Relaxed structures: SnGeSeTe

Films of SnGeSeTe with (11-20) faces were cut to different thicknesses. Each has the bulk's composition, and bare surfaces. Indices refer to the conventional cell of the ordered crystal (R3m). The in-plane lattice was held at the bulk's, and all atoms relaxed.

SnGeSeTe (R3m), relaxed in PBE (GPAW):
{"group": "R3m", "cell": {"a": 4.24, "c": 21.707}, "sites": [["Ge", "3a", 0, 0, 0.4868], ["Se", "3a", 0, 0, 0.7315], ["Sn", "3a", 0, 0, 0.9966], ["Te", "3a", 0, 0, 0.2222]]}

The (11-20) surface of SnGeSeTe (R3m), 4.2 Å film, relaxed in PBE (GPAW):
8
Lattice="7.6337 -0.0592 0 -2.3028 6.9765 0 0 0 15.1159" pbc="T T F"
Te 1.512 1.806 6.547
Sn 6.315 3.593 6.645
Ge 3.817 0.147 6.779
Se 4.001 5.209 6.756
Ge 2.666 3.635 8.337
Se 5.152 1.721 8.36
Sn 7.466 0.104 8.471
Te 0.361 5.295 8.569

The (11-20) surface of SnGeSeTe (R3m), 6.3 Å film, relaxed in PBE (GPAW):
12
Lattice="7.6337 -0.0592 0 -2.3028 6.9765 0 0 0 17.2318" pbc="T T F"
Te 1.65 1.827 6.489
Sn 6.123 3.582 6.562
Se 4.106 5.174 6.693
Ge 3.673 0.281 6.774
Sn -0.01 0.042 8.616
Se 5.101 1.747 8.616
Ge 2.833 3.589 8.616
Te 0.276 5.218 8.616
Ge 3.673 0.281 10.458
Se 4.106 5.174 10.539
Te 1.65 1.827 10.743
Sn 6.123 3.582 10.67

The (11-20) surface of SnGeSeTe (R3m), 8.5 Å film, relaxed in PBE (GPAW):
16
Lattice="7.6337 -0.0592 0 -2.3028 6.9765 0 0 0 19.3478" pbc="T T F"
Te 1.549 1.824 6.412
Sn 6.235 3.569 6.581
Se 4.001 5.181 6.61
Ge 3.808 0.229 6.748
Sn 7.507 0.068 8.344
Ge 2.684 3.606 8.255
Se 5.152 1.742 8.43
Te 0.353 5.292 8.47
Te 1.505 1.804 10.878
Se 4 5.23 10.917
Sn 6.355 3.556 11.003
Ge 3.836 0.118 11.092
Ge 2.657 3.717 12.599
Se 5.153 1.692 12.737
Sn 7.387 0.08 12.767
Te 0.398 5.312 12.936
